Relaxed structures: W2N3

The amount of F in W2N3 was varied, by putting it in place of one N atom (6-fold site) in cells of 40 and 10 atoms. In each cell the atoms and the lattice relaxed.

F substituting for N (6-fold site) in W2N3 (P63/mmc), 4.17% F, relaxed in r2SCAN+D3(BJ):
{"group": "P-6m2", "cell": {"a": 5.797, "c": 15.525}, "sites": [["F", "1a", 0, 0, 0], ["N", "1f", "2/3", "1/3", 0.5], ["N", "2g", 0, 0, 0.1617], ["N", "2i", "2/3", "1/3", 0.335], ["N", "3j", 0.0026, 0.5013, 0], ["N", "3k", 0.1667, 0.3334, 0.5], ["N", "6n", 0.0072, 0.5036, 0.1695], ["N", "6n", 0.1666, 0.3332, 0.3349], ["W", "2g", 0, 0, 0.4061], ["W", "2i", "2/3", "1/3", 0.092], ["W", "6n", 0.1711, 0.3421, 0.1004], ["W", "6n", 0.5, 0.0001, 0.4061]]}

F substituting for N (6-fold site) in W2N3 (P63/mmc), 4.17% F, relaxed in rVV10:
{"group": "P-6m2", "cell": {"a": 5.892, "c": 15.586}, "sites": [["F", "1a", 0, 0, 0], ["N", "1f", "2/3", "1/3", 0.5], ["N", "2g", 0, 0, 0.163], ["N", "2i", "2/3", "1/3", 0.3336], ["N", "3j", 0.0022, 0.5011, 0], ["N", "3k", 0.1667, 0.3334, 0.5], ["N", "6n", 0.0063, 0.5032, 0.171], ["N", "6n", 0.1666, 0.3331, 0.3335], ["W", "2g", 0, 0, 0.4049], ["W", "2i", "2/3", "1/3", 0.0932], ["W", "6n", 0.1711, 0.3422, 0.102], ["W", "6n", 0.5001, 0.0001, 0.4049]]}

F substituting for N (6-fold site) in W2N3 (P63/mmc), 4.17% F, relaxed in r2SCAN+rVV10:
{"group": "P-6m2", "cell": {"a": 5.798, "c": 15.514}, "sites": [["F", "1a", 0, 0, 0], ["N", "1f", "2/3", "1/3", 0.5], ["N", "2g", 0, 0, 0.1619], ["N", "2i", "2/3", "1/3", 0.3348], ["N", "3j", 0.0027, 0.5014, 0], ["N", "3k", 0.1667, 0.3333, 0.5], ["N", "6n", 0.0071, 0.5036, 0.1697], ["N", "6n", 0.1666, 0.3332, 0.3347], ["W", "2g", 0, 0, 0.406], ["W", "2i", "2/3", "1/3", 0.0921], ["W", "6n", 0.1711, 0.3421, 0.1004], ["W", "6n", 0.5, 0.0001, 0.4061]]}

F substituting for N (6-fold site) in W2N3 (P63/mmc), 4.17% F, relaxed in HSE06+D3(BJ):
{"group": "P-6m2", "cell": {"a": 5.745, "c": 15.206}, "sites": [["F", "1a", 0, 0, 0], ["N", "1f", "2/3", "1/3", 0.5], ["N", "2g", 0, 0, 0.1642], ["N", "2i", "2/3", "1/3", 0.3324], ["N", "3j", 0.0029, 0.5015, 0], ["N", "3k", 0.1668, 0.3335, 0.5], ["N", "6n", 0.0078, 0.5039, 0.1721], ["N", "6n", 0.1665, 0.3329, 0.3324], ["W", "2g", 0, 0, 0.4049], ["W", "2i", "2/3", "1/3", 0.0933], ["W", "6n", 0.171, 0.3421, 0.1015], ["W", "6n", 0.5001, 0.0001, 0.4049]]}

F substituting for N (6-fold site) in W2N3 (P63/mmc), 16.7% F, relaxed in r2SCAN+D3(BJ):
10
Lattice="2.9276 0 0 -1.4638 2.5354 0 0 0 16.0073" pbc="T T T"
N 1.587 1.78 0.977
W 0.123 0.935 1.944
F 0.123 0.935 4.011
W 0.123 0.935 6.078
N 1.587 1.78 7.046
N 0.123 0.935 9.455
W 1.587 1.78 10.564
N 0.123 0.935 12.015
W 1.587 1.78 13.466
N 0.123 0.935 14.575

F substituting for N (6-fold site) in W2N3 (P63/mmc), 16.7% F, relaxed in rVV10:
10
Lattice="2.9733 0 0 -1.4867 2.575 0 0 0 16.1294" pbc="T T T"
N 1.612 1.808 0.967
W 0.125 0.949 1.942
F 0.125 0.949 4.042
W 0.125 0.949 6.142
N 1.612 1.808 7.117
N 0.125 0.949 9.513
W 1.612 1.808 10.631
N 0.125 0.949 12.107
W 1.612 1.808 13.582
N 0.125 0.949 14.7

F substituting for N (6-fold site) in W2N3 (P63/mmc), 16.7% F, relaxed in r2SCAN+rVV10:
10
Lattice="2.9277 0 0 -1.4638 2.5355 0 0 0 15.9796" pbc="T T T"
N 1.587 1.78 0.969
W 0.123 0.935 1.938
F 0.123 0.935 4.004
W 0.123 0.935 6.071
N 1.587 1.78 7.04
N 0.123 0.935 9.432
W 1.587 1.78 10.544
N 0.123 0.935 11.994
W 1.587 1.78 13.445
N 0.123 0.935 14.556

F substituting for N (6-fold site) in W2N3 (P63/mmc), 16.7% F, relaxed in HSE06+D3(BJ):
10
Lattice="2.9025 0 0 -1.4512 2.5136 0 0 0 15.7077" pbc="T T T"
N 1.573 1.764 0.916
W 0.122 0.927 1.882
F 0.122 0.927 3.936
W 0.122 0.927 5.991
N 1.573 1.764 6.957
N 0.122 0.927 9.243
W 1.573 1.764 10.352
N 0.122 0.927 11.79
W 1.573 1.764 13.228
N 0.122 0.927 14.337
